Computed properties of Co2Pt3 (R-3m)

Co2Pt3 was modelled from Ir2Pt3 (R-3m) by replacing Ir by Co.

We optimised the atoms and lattice with plane-wave r2SCAN in VASP, keeping the symmetry. For comparison we relaxed it with PBEsol (VASP) and the machine-learned potential PET-OMat-S.

Computing times, on virtual CPUs of a shared Intel Xeon server
Method | k-points | One run
r2SCAN (VASP) | 14×14×14 | not given
PBEsol (VASP) | 14×14×14 | not given
PET-OMat-S | n/a | under 1 s on 1 CPU
PBEsol+DMFT (w2dynamics) | 14×14×14 | 7.4 min on 8 CPUs
One run is the wall time to compute the 5-atom cell from scratch, at fixed geometry with those k-points, plus any analysis of its bands, orbitals and charges, which differs between methods. DMFT's k-points and times are for primitive cells, which can have fewer atoms, and one run covers its bands and all the iterations of its loop.

r2SCAN tends to overstate a metal's moments. The density of states is a broadened average over interpolated bands, and can be 20% or more from the value at the Fermi level itself. Bulk Co2Pt3 was computed with parallel spins. At its relaxed geometry under PBEsol, one antiparallel start ends about 265 meV per magnetic atom higher, and no other order was tried.

{"space_group": "R-3m (No. 166, hexagonal axes)", "abc_angstrom": [2.707, 2.707, 32.728], "angles": [90, 90, 120], "sites": [["Co", "6c", 0, 0, 0.1955], ["Pt", "3a", 0, 0, 0], ["Pt", "6c", 0, 0, 0.407]]}

Property | r2SCAN | PBEsol | PET-OMat-S
Formation energy (eV/atom) | −0.020 | 0.014 | −0.004
Spin moment per atom (μB) | 0.95 | 0.82 | n/a
Volume per atom (Å³) | 13.85 | 13.46 | 14.01
Bulk modulus (GPa) | n/a | n/a | 220
Density of states at E_F (states/eV per atom) | 0.99 | 1.18 | n/a

It has no band gap in r2SCAN, and the states at the Fermi level are mainly Pt d and Co d. Dynamical mean-field theory (PBEsol+DMFT in w2dynamics; U = 7.3 eV and J = 0.88 eV on Co d) describes the paramagnet at 600 K. Such results depend on U and J. The paramagnet is a metal whose quasiparticles are damped, so its mass enhancement is rough. It has a mass enhancement of 2.5 and unscreened d moments of up to 1.3 μB.

At 0 K, PET-OMat-S finds it unstable, with imaginary vibration in a supercell of 80 atoms (down to 45i cm⁻¹).